Relaxed structures: Zr2Co2NiPd

In Zr2Co2NiPd, every Pd atom was replaced by Fe or Ir. Each began in the structure of Zr2Co2NiPd, and the atoms and the lattice relaxed within its symmetry.

Zr2Co2NiPd (C2/m), relaxed in PBEsol:
{"group": "C2/m", "cell": {"a": 8.414, "b": 4.914, "c": 4.954, "beta": 123.97}, "sites": [["Co", "4e", 0.25, 0.25, 0], ["Ni", "2a", 0, 0, 0], ["Pd", "2c", 0, 0, 0.5], ["Zr", "4i", 0.119, 0.5, 0.3599]]}

Zr2Co2NiPd (C2/m), relaxed in HISS:
{"group": "C2/m", "cell": {"a": 8.342, "b": 4.933, "c": 4.99, "beta": 122.74}, "sites": [["Co", "4e", 0.25, 0.25, 0], ["Ni", "2a", 0, 0, 0], ["Pd", "2c", 0, 0, 0.5], ["Zr", "4i", 0.117, 0.5, 0.3467]]}

Zr2Co2NiPd (C2/m), relaxed in HSE06:
{"group": "C2/m", "cell": {"a": 8.4, "b": 4.952, "c": 4.964, "beta": 123.28}, "sites": [["Co", "4e", 0.25, 0.25, 0], ["Ni", "2a", 0, 0, 0], ["Pd", "2c", 0, 0, 0.5], ["Zr", "4i", 0.1193, 0.5, 0.3547]]}

Zr2Co2FeNi (C2/m), spin-polarized, relaxed in PBEsol:
{"group": "C2/m", "cell": {"a": 8.265, "b": 4.875, "c": 4.859, "beta": 124.68}, "sites": [["Co", "4e", 0.25, 0.25, 0], ["Fe", "2a", 0, 0, 0], ["Ni", "2c", 0, 0, 0.5], ["Zr", "4i", 0.1239, 0.5, 0.3691]]}

Zr2Co2FeNi (C2/m), spin-polarized, relaxed in HSE06 (doubtful):
{"group": "C2/m", "cell": {"a": 8.298, "b": 5.003, "c": 5.08, "beta": 121.87}, "sites": [["Co", "4e", 0.25, 0.25, 0], ["Fe", "2a", 0, 0, 0], ["Ni", "2c", 0, 0, 0.5], ["Zr", "4i", 0.1212, 0.5, 0.3522]]}

Zr2Co2NiIr (C2/m), relaxed in PBEsol:
{"group": "C2/m", "cell": {"a": 8.392, "b": 4.89, "c": 4.971, "beta": 124.08}, "sites": [["Co", "4e", 0.25, 0.25, 0], ["Ir", "2c", 0, 0, 0.5], ["Ni", "2a", 0, 0, 0], ["Zr", "4i", 0.1217, 0.5, 0.3671]]}

Zr2Co2NiIr (C2/m), relaxed in HISS:
{"group": "C2/m", "cell": {"a": 8.222, "b": 4.876, "c": 5.03, "beta": 122.16}, "sites": [["Co", "4e", 0.25, 0.25, 0], ["Ir", "2c", 0, 0, 0.5], ["Ni", "2a", 0, 0, 0], ["Zr", "4i", 0.1174, 0.5, 0.3504]]}

Zr2Co2NiIr (C2/m), relaxed in HSE06:
{"group": "C2/m", "cell": {"a": 8.297, "b": 4.9, "c": 5.008, "beta": 122.93}, "sites": [["Co", "4e", 0.25, 0.25, 0], ["Ir", "2c", 0, 0, 0.5], ["Ni", "2a", 0, 0, 0], ["Zr", "4i", 0.1194, 0.5, 0.3571]]}

Zr2Co2FeNi (C2/m), held on the lattice of Zr2Co2NiPd, spin-polarized, relaxed in r2SCAN:
{"group": "C2/m", "cell": {"a": 8.459, "b": 4.948, "c": 4.98, "beta": 123.86}, "sites": [["Co", "4e", 0.25, 0.25, 0], ["Fe", "2c", 0, 0, 0.5], ["Ni", "2a", 0, 0, 0], ["Zr", "4i", 0.1224, 0.5, 0.3697]]}

Zr2Co2FeNi (C2/m), held on the lattice of Zr2Co2NiPd, spin-polarized, relaxed in PBEsol:
{"group": "C2/m", "cell": {"a": 8.414, "b": 4.915, "c": 4.954, "beta": 123.99}, "sites": [["Co", "4e", 0.25, 0.25, 0], ["Fe", "2c", 0, 0, 0.5], ["Ni", "2a", 0, 0, 0], ["Zr", "4i", 0.1238, 0.5, 0.3733]]}

Zr2Co2FeNi (C2/m), held on the lattice of Zr2Co2NiPd, spin-polarized, relaxed in HSE06 (doubtful):
{"group": "C2/m", "cell": {"a": 8.405, "b": 4.957, "c": 4.958, "beta": 123.33}, "sites": [["Co", "4e", 0.25, 0.25, 0], ["Fe", "2c", 0, 0, 0.5], ["Ni", "2a", 0, 0, 0], ["Zr", "4i", 0.125, 0.5, 0.3652]]}
